Relaxed structures: MgRh2Zn3

Films of MgRh2Zn3 with (010) faces were cut to different thicknesses. Each has the bulk's composition, and bare surfaces. Indices refer to the conventional cell of the ordered crystal (P21/m). The in-plane lattice was held at the bulk's, and all atoms relaxed.

MgRh2Zn3 (P21/m), relaxed in PBEsol (VASP):
{"group": "P2_1/m", "cell": {"a": 5.213, "b": 4.03, "c": 7.964, "beta": 93.87}, "sites": [["Mg", "2e", 0.1226, 0.75, 0.2778], ["Rh", "2e", 0.1566, 0.75, 0.6169], ["Rh", "2e", 0.3622, 0.25, 0.1147], ["Zn", "2e", 0.1451, 0.75, 0.9384], ["Zn", "2e", 0.352, 0.25, 0.4498], ["Zn", "2e", 0.378, 0.25, 0.7824]]}

The (010) surface of MgRh2Zn3 (P21/m), 4.0 Å film, relaxed in r2SCAN (VASP):
12
Lattice="7.9993 0.0324 0 -0.3336 5.2217 0 0 0 15.0153" pbc="T T F"
Zn 0.984 3.443 5.958
Mg 2.583 0.901 6.241
Zn 4.68 4.409 6.155
Zn 7.158 0.692 6.597
Rh 6.767 3.369 7.034
Rh 4.851 1.514 7.411
Rh 2.814 3.74 7.605
Rh 0.899 1.885 7.982
Zn 0.508 4.563 8.418
Mg 5.082 4.353 8.774
Zn 2.986 0.845 8.86
Zn 6.682 1.811 9.057

The (010) surface of MgRh2Zn3 (P21/m), 4.0 Å film, relaxed in PBEsol (VASP):
12
Lattice="7.9637 0.0003 0 -0.353 5.2009 0 0 0 15.0153" pbc="T T F"
Zn 0.981 3.432 5.957
Mg 2.551 0.875 6.231
Zn 4.638 4.345 6.171
Zn 7.125 0.647 6.59
Rh 6.734 3.309 7.033
Rh 4.823 1.503 7.375
Rh 2.788 3.698 7.641
Rh 0.877 1.892 7.982
Zn 0.485 4.554 8.425
Zn 2.972 0.856 8.844
Mg 5.059 4.326 8.784
Zn 6.63 1.769 9.058

The (010) surface of MgRh2Zn3 (P21/m), 6.0 Å film, relaxed in r2SCAN (VASP):
18
Lattice="7.9993 0.0324 0 -0.3336 5.2217 0 0 0 17.0306" pbc="T T F"
Mg 2.323 0.455 6.372
Zn 7.433 0.893 6.427
Zn 4.225 3.541 6.414
Rh 6.844 3.492 6.516
Rh 4.93 0.999 6.562
Zn 1.404 3.06 6.559
Rh 0.816 1.639 8.515
Zn 3.474 1.756 8.515
Zn 6.134 2.176 8.515
Zn 0.161 4.296 8.515
Rh 2.743 4.304 8.515
Mg 5.457 4.762 8.515
Rh 4.93 0.999 10.469
Zn 1.404 3.06 10.471
Rh 6.844 3.492 10.515
Zn 7.433 0.893 10.604
Zn 4.225 3.541 10.616
Mg 2.323 0.455 10.658

The (010) surface of MgRh2Zn3 (P21/m), 6.0 Å film, relaxed in PBEsol (VASP):
18
Lattice="7.9637 0.0003 0 -0.353 5.2009 0 0 0 17.0306" pbc="T T F"
Mg 2.306 0.463 6.361
Zn 7.394 0.827 6.43
Zn 4.192 3.526 6.415
Rh 6.802 3.413 6.516
Rh 4.901 0.987 6.579
Zn 1.393 3.055 6.567
Rh 0.796 1.633 8.515
Zn 3.439 1.764 8.515
Zn 6.103 2.124 8.515
Zn 0.145 4.273 8.515
Rh 2.718 4.301 8.515
Mg 5.427 4.698 8.515
Rh 4.901 0.987 10.452
Zn 1.393 3.055 10.463
Rh 6.802 3.413 10.515
Zn 7.394 0.827 10.6
Zn 4.192 3.526 10.616
Mg 2.306 0.463 10.67

The (010) surface of MgRh2Zn3 (P21/m), 8.1 Å film, relaxed in r2SCAN (VASP):
24
Lattice="7.9993 0.0324 0 -0.3336 5.2217 0 0 0 19.0459" pbc="T T F"
Mg 2.421 0.752 6.309
Zn 4.199 3.576 6.37
Zn 7.472 0.706 6.486
Zn 1.297 3.349 6.465
Rh 5 1.028 6.589
Rh 6.771 3.341 6.6
Rh 0.863 1.769 8.37
Rh 2.706 4.414 8.377
Zn 3.535 1.856 8.506
Mg 5.387 4.676 8.544
Zn 6.165 2.08 8.649
Zn 0.123 4.386 8.555
Zn 1.501 3.174 10.397
Mg 2.278 0.579 10.502
Zn 7.543 0.868 10.491
Zn 4.131 3.398 10.54
Rh 4.96 0.84 10.669
Rh 6.803 3.485 10.676
Rh 0.894 1.913 12.446
Rh 2.666 4.226 12.457
Zn 6.369 1.905 12.58
Zn 0.194 4.548 12.559
Zn 3.467 1.678 12.676
Mg 5.245 4.502 12.736

The (010) surface of MgRh2Zn3 (P21/m), 8.1 Å film, relaxed in PBEsol (VASP):
24
Lattice="7.9637 0.0003 0 -0.353 5.2009 0 0 0 19.0459" pbc="T T F"
Mg 2.395 0.761 6.295
Zn 4.178 3.553 6.385
Zn 7.423 0.636 6.482
Zn 1.282 3.346 6.461
Rh 4.969 1.019 6.621
Rh 6.736 3.255 6.617
Rh 0.831 1.766 8.36
Rh 2.688 4.397 8.371
Zn 3.495 1.847 8.51
Zn 0.117 4.371 8.552
Mg 5.367 4.621 8.552
Zn 6.124 2.036 8.678
Zn 1.487 3.166 10.368
Mg 2.243 0.58 10.493
Zn 7.494 0.831 10.493
Zn 4.116 3.354 10.536
Rh 4.923 0.805 10.675
Rh 6.779 3.436 10.686
Rh 0.874 1.946 12.429
Rh 2.642 4.182 12.425
Zn 6.329 1.856 12.584
Zn 0.187 4.565 12.564
Zn 3.433 1.648 12.661
Mg 5.216 4.44 12.751
